Relaxed structures: Mg2VO3

In Mg2VO3, every V atom was replaced by Nb or Ta. Each began in the structure of Mg2VO3, and the atoms and the lattice relaxed within its symmetry.

Mg2VO3 (Immm), spin-polarized, relaxed in PBEsol (VASP):
{"group": "Immm", "cell": {"a": 2.926, "b": 4.223, "c": 9.069}, "sites": [["Mg", "4i", 0, 0, 0.3344], ["O", "2d", 0, 0.5, 0], ["O", "4j", 0, 0.5, 0.3274], ["V", "2a", 0, 0, 0]]}

Mg2NbO3 (started in C2/m), unstable to distortion according to a learned potential, relaxed in PBEsol (VASP) (doubtful: it relaxed to a cell whose proportions differ from the given one's by over 8%):
{"group": "Immm", "cell": {"a": 2.881, "b": 4.342, "c": 9.467}, "sites": [["Mg", "4i", 0, 0, 0.3351], ["Nb", "2a", 0, 0, 0], ["O", "2d", 0, 0.5, 0], ["O", "4j", 0, 0.5, 0.3164]]}

Mg2TaO3 (started in C2/m), unstable to distortion according to a learned potential, relaxed in PBEsol (VASP) (doubtful: it relaxed to a cell whose proportions differ from the given one's by over 8%):
{"group": "Immm", "cell": {"a": 2.873, "b": 4.343, "c": 9.529}, "sites": [["Mg", "4i", 0, 0, 0.3355], ["O", "2d", 0, 0.5, 0], ["O", "4j", 0, 0.5, 0.3162], ["Ta", "2a", 0, 0, 0]]}

Mg2TaO3 (Immm), held on the lattice of Mg2VO3, relaxed in r2SCAN (VASP):
{"group": "Immm", "cell": {"a": 2.955, "b": 4.25, "c": 9.056}, "sites": [["Mg", "4i", 0, 0, 0.336], ["O", "2d", 0, 0.5, 0], ["O", "4j", 0, 0.5, 0.3121], ["Ta", "2a", 0, 0, 0]]}

Mg2TaO3 (Immm), held on the lattice of Mg2VO3, relaxed in PBEsol (VASP):
{"group": "Immm", "cell": {"a": 2.926, "b": 4.223, "c": 9.069}, "sites": [["Mg", "4i", 0, 0, 0.3358], ["O", "2d", 0, 0.5, 0], ["O", "4j", 0, 0.5, 0.3144], ["Ta", "2a", 0, 0, 0]]}
